Relaxed structures: LiMgPdSn

In LiMgPdSn, every Sn atom was replaced by Cd or Sb. Each began in the structure of LiMgPdSn, and the atoms and the lattice relaxed within its symmetry.

LiMgPdSn (F-43m), relaxed in PBE (GPAW):
{"group": "F-43m", "cell": {"a": 6.516}, "sites": [["Li", "4c", 0.25, 0.25, 0.25], ["Mg", "4b", 0, 0, 0.5], ["Pd", "4d", 0.25, 0.25, 0.75], ["Sn", "4a", 0, 0, 0]]}

LiMgPdCd (F-43m), relaxed in PBEsol (VASP):
{"group": "F-43m", "cell": {"a": 6.417}, "sites": [["Cd", "4a", 0, 0, 0], ["Li", "4c", 0.25, 0.25, 0.25], ["Mg", "4b", 0, 0, 0.5], ["Pd", "4d", 0.25, 0.25, 0.75]]}

LiMgPdCd (F-43m), relaxed in r2SCAN (GPAW):
{"group": "F-43m", "cell": {"a": 6.461}, "sites": [["Cd", "4a", 0, 0, 0], ["Li", "4c", 0.25, 0.25, 0.25], ["Mg", "4b", 0, 0, 0.5], ["Pd", "4d", 0.25, 0.25, 0.75]]}

LiMgPdSb (F-43m), unstable to distortion according to a learned potential, relaxed in PBEsol (VASP):
{"group": "F-43m", "cell": {"a": 6.471}, "sites": [["Li", "4c", 0.25, 0.25, 0.25], ["Mg", "4b", 0, 0, 0.5], ["Pd", "4d", 0.25, 0.25, 0.75], ["Sb", "4a", 0, 0, 0]]}

LiMgPdSb (F-43m), unstable to distortion according to a learned potential, relaxed in r2SCAN (GPAW):
{"group": "F-43m", "cell": {"a": 6.516}, "sites": [["Li", "4c", 0.25, 0.25, 0.25], ["Mg", "4b", 0, 0, 0.5], ["Pd", "4d", 0.25, 0.25, 0.75], ["Sb", "4a", 0, 0, 0]]}

LiMgPdSb (F-43m), unstable to distortion according to a learned potential, relaxed in PBE (CP2K):
{"group": "F-43m", "cell": {"a": 6.587}, "sites": [["Li", "4c", 0.25, 0.25, 0.25], ["Mg", "4b", 0, 0, 0.5], ["Pd", "4d", 0.25, 0.25, 0.75], ["Sb", "4a", 0, 0, 0]]}
